Relaxed structures: W2Mo2Se3Te5

In W2Mo2Se3Te5, one Te atom in 10 (site 3 of 5) was replaced by As or Bi. All runs used one cell of 24 atoms, in which the atoms and the lattice relaxed.

As substituting for Te (site 3 of 5) in W2Mo2Se3Te5 (Pm), 1 in 10, relaxed in r2SCAN+D3(BJ):
24
Lattice="0 -6.7941 0 6.1549 -3.3971 0.0083 0.0437 3.3971 13.4783" pbc="T T T"
Te 4.018 -6.794 1.38
Te 4.033 -3.397 1.408
Te 0.919 -5.093 1.912
Te 0.919 -1.701 1.912
Te 4.271 -5.093 5.05
Te 4.271 -1.701 5.05
Te 1.249 -3.397 5.58
Te 1.247 0 5.572
W 3.63 -6.794 7.034
W 3.625 -3.397 7.045
Mo 5.878 -5.092 7.225
Mo 5.878 -1.702 7.225
Se 2.17 -5.11 8.377
Se 2.17 -1.684 8.377
Se 5.24 -6.794 8.972
Se 5.254 -3.397 8.978
Te 1.97 -3.397 11.267
As 1.965 0 11.437
Se 4.99 -5.101 12.089
Se 4.99 -1.693 12.089
W 2.589 -1.663 13.222
W 2.589 1.663 13.222
Mo 0.306 -3.397 13.41
Mo 0.308 0 13.406

As substituting for Te (site 3 of 5) in W2Mo2Se3Te5 (Pm), 1 in 10, relaxed in PBE+D3(BJ):
24
Lattice="0 -6.7395 0 6.1371 -3.3697 -0.0013 0.0232 3.3697 13.0894" pbc="T T T"
Te 4.013 -6.739 1.396
Te 4.027 -3.37 1.423
Te 0.923 -5.051 1.953
Te 0.923 -1.688 1.953
Te 4.264 -5.052 4.803
Te 4.264 -1.688 4.803
Te 1.238 0 5.348
Te 1.241 -3.37 5.358
W 3.613 -6.739 6.806
W 3.607 -3.37 6.819
Mo 5.861 -5.05 7.001
Mo 5.861 -1.689 7.001
Se 2.144 -5.074 8.157
Se 2.144 -1.665 8.157
Se 5.21 -6.739 8.765
Se 5.227 -3.37 8.773
Te 1.926 -3.37 10.882
As 1.92 0 11.033
Se 4.943 -5.061 11.7
Se 4.943 -1.679 11.7
W 2.56 -1.649 12.847
W 2.56 1.649 12.847
Mo 0.281 -3.37 13.044
Mo 0.281 0 13.037

Bi substituting for Te (site 3 of 5) in W2Mo2Se3Te5 (Pm), 1 in 10, relaxed in r2SCAN+D3(BJ):
24
Lattice="0 -6.8143 0 6.1528 -3.4072 0.0528 0.1286 3.4072 13.7023" pbc="T T T"
Mo 0.26 -6.814 0.016
Mo 0.26 -3.407 0.02
Te 3.987 -6.814 1.497
Te 3.996 -3.407 1.494
Te 0.912 -5.111 2.004
Te 0.912 -1.703 2.004
Te 4.338 -5.111 5.145
Te 4.338 -1.703 5.145
Te 1.308 0 5.648
Te 1.31 -3.407 5.651
W 3.679 -6.814 7.125
W 3.68 -3.407 7.125
Mo 5.926 -5.11 7.334
Mo 5.926 -1.704 7.334
Se 2.212 -5.114 8.446
Se 2.212 -1.7 8.446
Se 5.276 -6.814 9.081
Se 5.278 -3.407 9.082
Bi 2.024 0 11.385
Te 2.033 -3.407 11.555
Se 5.084 -5.105 12.447
Se 5.084 -1.709 12.447
W 2.682 -1.703 13.557
W 2.682 1.703 13.557

Bi substituting for Te (site 3 of 5) in W2Mo2Se3Te5 (Pm), 1 in 10, relaxed in PBE+D3(BJ):
24
Lattice="0 -6.7534 0 6.1391 -3.3767 0.0815 0.1957 3.3767 13.3022" pbc="T T T"
Mo 0.247 -6.753 0.04
Mo 0.249 -3.377 0.049
Te 3.972 -6.753 1.544
Te 3.981 -3.377 1.541
Te 0.91 -5.067 2.052
Te 0.91 -1.687 2.052
Te 4.394 -5.065 4.919
Te 4.394 -1.688 4.919
Te 1.363 -3.377 5.428
Te 1.36 0 5.424
W 3.713 -6.753 6.914
W 3.717 -3.377 6.916
Mo 5.96 -5.065 7.141
Mo 5.96 -1.688 7.141
Se 2.224 -5.068 8.225
Se 2.224 -1.685 8.225
Se 5.285 -6.753 8.904
Se 5.293 -3.377 8.905
Bi 2.07 0 10.997
Te 2.082 -3.377 11.168
Se 5.134 -5.059 12.07
Se 5.134 -1.694 12.07
W 2.74 -1.688 13.186
W 2.74 1.688 13.186
